CaZnHgF6 (Imm2)

CaZnHgF6 was modelled from Ca2HgF6 (Immm) by replacing 50% of the Ca by Sr in an ordered pattern, then replacing Sr by Zn.

Method
The geometry is from r2SCAN (our DFT code, 500 eV cutoff) under symmetry constraints. Single-point runs followed with the hybrid HSE06 (our DFT code). Values from PBEsol (our DFT code) follow a separate relaxation.

Computing times, on virtual CPUs of a shared AMD EPYC server
Method | k-points | One run
r2SCAN (our DFT code) | 7×7×7 | 67 s on 1 CPU
PBEsol (our DFT code) | 7×7×7 | 44 s on 1 CPU
TM (VASP) | 7×7×7 | not given
r2SCAN+D4 (our DFT code) | 7×7×7 | 41 s on 1 CPU
DD-PBE0 (our DFT code) | 4×4×4 | 82 s on 1 CPU
HSE06 (our DFT code) | 4×4×4 | 85 s on 1 CPU
HSE06+BSE (VASP) | 6×6×6 | not given
One run is the wall time to compute the 9-atom cell from scratch, at fixed geometry with those k-points, plus any analysis of its bands, orbitals and charges, which differs between methods. One run of DD-PBE0 (our DFT code) leaves out the run for its permittivity. Semilocal runs correct the energies, forces and stresses of HSE06 (our DFT code) for a coarse k-mesh, and a single run's time leaves them out. The time of a method with +BSE in its name includes its semilocal bands and screening, but not the run whose gap it borrows.

A machine-learned potential finds that this structure, once disturbed, distorts and gains at least 31 meV per atom. Spin-orbit coupling is left out of the properties listed below, though the crystal holds Hg. The HSE06 k-mesh is coarse, which can put its gap about 0.05 eV off.

Structure
The crystal is orthorhombic (Imm2). Its primitive cell in extended XYZ format, in Å:
9
Lattice="0 -3.8315 0 -5.3622 0 0 2.6811 1.9158 -5.5405" pbc="T T T"
F -3.933 -1.916 -0.104
F -1.43 -1.916 -0.104
F 1.37 -1.916 -3.566
F -3.91 0 -1.87
F -1.37 -1.916 -3.566
F -1.452 0 -1.87
Zn -2.681 -1.916 -1.853
Ca 0 0 -3.659
Hg 0 0 -0.03

Properties
Property | Method and value
Band gap (eV) | r2SCAN gives 3.21, HSE06 gives 4.61, PBEsol gives 2.53
Formation energy (eV/atom) | r2SCAN gives −2.742, PBEsol gives −2.486
Volume per atom (Å³) | r2SCAN gives 12.65, PBEsol gives 12.60
Harmonic-mean electron mass (m_e) | r2SCAN gives 0.504, HSE06 gives 0.513, PBEsol gives 0.470

In r2SCAN the gap is indirect; the valence edge is mainly F p and Hg d. The hybrid DD-PBE0 in our DFT code disagrees on the band gap, giving 6.75 eV. Excitons were added by the Bethe-Salpeter equation (HSE06+BSE, in VASP), on r2SCAN bands moved rigidly to the gap of HSE06. In tests, such excitons' binding energies lay 10 to 90% above those of published calculations. The ions are held still. In a polar crystal their screening weakens the real binding, at times severalfold if it is well under 1 eV. The equation's k-mesh and limited bands can put its refractive index 5% off, or 10% near the absorption edge. HSE06's gap is often 1 to 3 eV too narrow in a wide-gap crystal, and about 1 eV in a thin film, which puts the excitons too low by as much, and an index up to 15% too high. In HSE06+BSE, the lowest direct exciton's binding energy is 1.44 eV and the mean refractive index at 589 nm is 1.67. The binding energy counts from the smallest direct gap, and that exciton is dark or weak.

Stability
At 0 K, r2SCAN finds it unstable, with imaginary vibration at the zone centre (down to 49i cm⁻¹).